Relaxed structures: RbHS

One point defect at a time was put into RbHS: Rb vacancy; S interstitial; Rb interstitial. The perfect cell has 36 atoms. Its lattice was held, and the atoms relaxed.

RbHS (R3m), relaxed in PBEsol:
{"group": "R3m", "cell": {"a": 5.153, "c": 9.983}, "sites": [["H", "3a", 0, 0, 0.6307], ["Rb", "3a", 0, 0, 0.998], ["S", "3a", 0, 0, 0.4945]]}

A neutral Rb vacancy in RbHS (R3m), 36-atom cell, spin-polarized, relaxed in PBEsol:
{"group": "P3m1", "cell": {"a": 10.306, "c": 9.983}, "sites": [["H", "1a", 0, 0, 0.3716], ["H", "1b", "1/3", "2/3", 0.685], ["H", "1c", "2/3", "1/3", 0.033], ["H", "3d", 0.132, 0.2641, 0.0636], ["H", "3d", 0.3515, 0.1757, 0.6966], ["H", "3d", 0.5029, 0.0058, 0.3673], ["Rb", "1b", "1/3", "2/3", 0.3408], ["Rb", "1c", "2/3", "1/3", 0.6599], ["Rb", "3d", 0.0094, 0.5047, 0.997], ["Rb", "3d", 0.1619, 0.3238, 0.6759], ["Rb", "3d", 0.3252, 0.1626, 0.3288], ["S", "1a", 0, 0, 0.5076], ["S", "1b", "1/3", "2/3", 0.8211], ["S", "1c", "2/3", "1/3", 0.1693], ["S", "3d", 0.0003, 0.5002, 0.5034], ["S", "3d", 0.1731, 0.3463, 0.1782], ["S", "3d", 0.3451, 0.1726, 0.8327]]}

A neutral S interstitial in RbHS (R3m), 36-atom cell, relaxed in PBEsol:
37
Lattice="0 0 -9.9827 -10.3057 0 0 5.1528 8.925 0" pbc="T T T"
Rb -7.826 4.274 -9.974
Rb -2.692 4.914 -9.908
Rb 0.086 8.783 -9.891
H -4.899 2.825 -9.659
H 2.849 7.124 -9.643
H -2.598 8.015 -9.527
H -1.006 2.761 -9.248
S -5.166 2.988 -8.331
S 2.684 7.207 -8.295
S -0.224 3.031 -8.156
S -2.593 7.695 -8.205
Rb -2.727 1.29 -6.698
Rb -7.861 1.653 -6.727
Rb -4.917 5.882 -6.66
Rb -0.01 5.989 -6.706
H 2.754 4.773 -6.55
H -5.07 8.816 -6.329
H -0.673 8.773 -6.29
H -1.807 3.872 -5.933
S -7.555 4.52 -5.213
S -5.387 0.004 -5.012
S 5.089 8.876 -4.977
S -2.315 4.345 -4.756
H -2.149 2.432 -3.579
Rb 2.303 7.243 -3.565
Rb 0.552 2.995 -3.407
Rb -5.077 2.987 -3.282
Rb -2.673 7.389 -3.325
H -5.374 6.319 -3.016
H -7.283 1.135 -2.903
H -0.55 5.564 -2.887
S -2.07 1.277 -2.772
S -0.022 5.876 -1.669
S -5.382 6.034 -1.687
S -7.575 1.321 -1.586
S -2.872 1.948 -0.969
Rb -0.14 0.133 -0.071

A neutral Rb interstitial in RbHS (R3m), 36-atom cell, spin-polarized, relaxed in PBEsol:
37
Lattice="0 0 -9.9827 -10.3057 0 0 5.1528 8.925 0" pbc="T T T"
H -5.246 3.017 -9.787
H -0.239 2.804 -9.567
H 2.592 7.725 -9.566
S -2.674 7.48 -8.637
S -5.192 2.986 -8.428
S -0.057 3.181 -8.27
S 2.357 7.371 -8.272
Rb -0.148 0.074 -7.955
Rb -0.226 6.068 -6.781
Rb -7.622 1.605 -6.669
Rb -5.217 5.781 -6.669
Rb -2.769 1.589 -6.537
H -2.523 4.448 -6.424
H 2.343 4.576 -6.418
H 0.04 8.865 -6.424
H -4.243 8.387 -5.545
S -5.218 0.005 -5.07
S -2.627 4.502 -5.07
S 2.527 4.475 -5.072
S -0.197 0.101 -4.77
Rb -0.03 3.128 -3.46
Rb -2.577 7.428 -3.533
Rb 2.42 7.365 -3.46
Rb -4.998 2.873 -3.404
H -7.685 1.718 -3.203
H -5.329 5.782 -3.203
H -0.098 5.994 -3.098
H -2.139 1.22 -2.876
S -7.574 1.64 -1.85
S -5.214 5.72 -1.85
S -0.119 6.006 -1.739
S -2.57 1.47 -1.581
Rb -4.99 8.818 -1.378
Rb -5.197 0.028 -0.119
Rb -2.631 4.466 -0.118
Rb 2.462 4.519 -0.119
H -2.473 7.363 -0.013
